Relaxed structures: Bi2WO6

In Bi2WO6, every W atom was replaced by Mo or Te. Each began in the structure of Bi2WO6, and the atoms and the lattice relaxed within its symmetry.

Bi2TeO6 (Aea2), relaxed in PBEsol (VASP):
{"group": "Aea2", "cell": {"a": 5.397, "b": 16.674, "c": 5.412}, "sites": [["Bi", "8b", 0.0096, 0.1729, 0.9842], ["O", "8b", 0.0843, 0.1097, 0.424], ["O", "8b", 0.2472, 0.249, 0.722], ["O", "8b", 0.2491, 0.4685, 0.1822], ["Te", "4a", 0, 0, 0.4339]]}
